Relaxed structures: SiC

The crystal structure of SiC was changed from Pmm2 to zinc blende or rocksalt. The composition was held, and the atoms and the lattice relaxed within each structure's symmetry.

SiC (Pmm2), unstable to distortion according to a learned potential, relaxed in rev-vdW-DF2 (VASP):
{"group": "Pmm2", "cell": {"a": 2.935, "b": 6.537, "c": 5.662}, "sites": [["C", "1a", 0, 0, 0.033], ["C", "1b", 0, 0.5, 0.3273], ["C", "1c", 0.5, 0, 0.135], ["C", "1d", 0.5, 0.5, 0.828], ["Si", "1a", 0, 0, 0.7204], ["Si", "1b", 0, 0.5, 0.0047], ["Si", "1c", 0.5, 0, 0.4475], ["Si", "1d", 0.5, 0.5, 0.5042]]}

SiC (Pmm2), unstable to distortion according to a learned potential, relaxed in LDA (SIESTA):
{"group": "Pmm2", "cell": {"a": 2.922, "b": 6.297, "c": 5.654}, "sites": [["C", "1a", 0, 0, 0.0341], ["C", "1b", 0, 0.5, 0.3266], ["C", "1c", 0.5, 0, 0.1342], ["C", "1d", 0.5, 0.5, 0.8274], ["Si", "1a", 0, 0, 0.7214], ["Si", "1b", 0, 0.5, 0.0049], ["Si", "1c", 0.5, 0, 0.447], ["Si", "1d", 0.5, 0.5, 0.5044]]}

SiC (Fm-3m), relaxed in rev-vdW-DF2 (VASP):
{"group": "Fm-3m", "cell": {"a": 4.054}, "sites": [["C", "4b", 0, 0, 0.5], ["Si", "4a", 0, 0, 0]]}
